Relaxed structures: SnPbSi6C4Ge4

In SnPbSi6C4Ge4, every Pb atom was replaced by Zr, Nb or Ta. Each began in the structure of SnPbSi6C4Ge4, and the atoms and the lattice relaxed within its symmetry.

SnPbSi6C4Ge4 (Amm2), relaxed in PBEsol (GPAW):
{"group": "Amm2", "cell": {"a": 6.399, "b": 7.831, "c": 10.665}, "sites": [["C", "4d", 0, 0.2125, 0.995], ["C", "4e", 0.5, 0.2069, 0.4888], ["Ge", "4c", 0.2022, 0, 0.2771], ["Ge", "4c", 0.2864, 0, 0.7712], ["Pb", "2b", 0.5, 0, 0.0909], ["Si", "2a", 0, 0, 0.0796], ["Si", "2b", 0.5, 0, 0.5755], ["Si", "8f", 0.2497, 0.2499, 0.4011], ["Sn", "2a", 0, 0, 0.5858]]}

ZrSnSi6C4Ge4 (Amm2), relaxed in PBEsol (GPAW):
{"group": "Amm2", "cell": {"a": 6.335, "b": 7.675, "c": 10.599}, "sites": [["C", "4d", 0, 0.2293, 0.9979], ["C", "4e", 0.5, 0.2111, 0.4988], ["Ge", "4c", 0.2434, 0, 0.2568], ["Ge", "4c", 0.2866, 0, 0.783], ["Si", "2a", 0, 0, 0.0745], ["Si", "2b", 0.5, 0, 0.5852], ["Si", "8f", 0.2495, 0.2378, 0.4039], ["Sn", "2a", 0, 0, 0.5982], ["Zr", "2b", 0.5, 0, 0.0537]]}

NbSnSi6C4Ge4 (Amm2), unstable to distortion according to a learned potential, relaxed in PBEsol (GPAW):
{"group": "Amm2", "cell": {"a": 6.343, "b": 7.536, "c": 10.615}, "sites": [["C", "4d", 0, 0.2308, 0.9961], ["C", "4e", 0.5, 0.217, 0.5008], ["Ge", "4c", 0.2541, 0, 0.2523], ["Ge", "4c", 0.2863, 0, 0.7814], ["Nb", "2b", 0.5, 0, 0.0595], ["Si", "2a", 0, 0, 0.0758], ["Si", "2b", 0.5, 0, 0.5863], ["Si", "8f", 0.2515, 0.2396, 0.4045], ["Sn", "2a", 0, 0, 0.5992]]}

TaSnSi6C4Ge4 (Amm2), unstable to distortion according to a learned potential, relaxed in PBEsol (GPAW):
{"group": "Amm2", "cell": {"a": 6.414, "b": 7.597, "c": 10.375}, "sites": [["C", "4d", 0, 0.2288, 0.9978], ["C", "4e", 0.5, 0.2148, 0.5108], ["Ge", "4c", 0.2775, 0, 0.2458], ["Ge", "4c", 0.2866, 0, 0.7861], ["Si", "2a", 0, 0, 0.0789], ["Si", "2b", 0.5, 0, 0.5908], ["Si", "8f", 0.252, 0.2342, 0.4084], ["Sn", "2a", 0, 0, 0.6015], ["Ta", "2b", 0.5, 0, 0.014]]}
